AuAg3Sn4 (P2/m)

AuAg3Sn4 was derived from PtCu3Sn4 (P2/m; itself made from SnCu by substitution) by replacing Cu by Ag, then replacing Pt by Au.

How was it computed?
GPAW relaxed the cell in PBEsol, with GPAW's PBE PAW data sets, plane waves to 550 eV, Gaussian smearing of 0.1 eV. A copy was also relaxed with the machine-learned potential PET-OMAD-S.

Computing times, on virtual CPUs of a shared server
Method | k-points | One run
PBEsol (GPAW) | 7×9×5 | 2.3 min on 8 CPUs
r2SCAN+rVV10 (VASP) | 7×9×5 | not given
PET-OMAD-S | n/a | under 1 s on 1 CPU
One run is the wall time to compute the 8-atom cell from scratch, at fixed geometry with those k-points, plus any analysis of its bands, orbitals and charges, which differs between methods.

The density of states is a broadened average over interpolated bands, and can be 20% or more from the value at the Fermi level itself.

Where are the atoms?
data_AuAg3Sn4
_symmetry_space_group_name_H-M 'P2/m'
_symmetry_Int_Tables_number 10
_cell_length_a 5.539
_cell_length_b 4.375
_cell_length_c 7.401
_cell_angle_alpha 90
_cell_angle_beta 90.04
_cell_angle_gamma 90
loop_
_atom_site_label
_atom_site_fract_x
_atom_site_fract_y
_atom_site_fract_z
Ag1 0 0 0
Ag2 0.5 0 0
Ag3 0 0.5 0.5
Sn1 0.2555 0.5 0.1629
Sn2 0.2555 0 0.6624
Au1 0.5 0.5 0.5

What is known of its stability?
At 0 K, PET-OMAD-S finds no imaginary vibration in a supercell of 32 atoms.

What does the calculation predict?
Formation energy (eV/atom): PBEsol gives −0.069, PET-OMAD-S gives −0.051
Volume per atom (Å³): PBEsol gives 22.42, PET-OMAD-S gives 22.49
Bulk modulus (GPa): PET-OMAD-S gives 70
Density of states at E_F (states/eV per atom): PBEsol gives 0.36

It has no band gap in PBEsol. Local-orbital vdW-DF2 in the program SIESTA disagrees on the volume per atom, giving 27.96 Å³.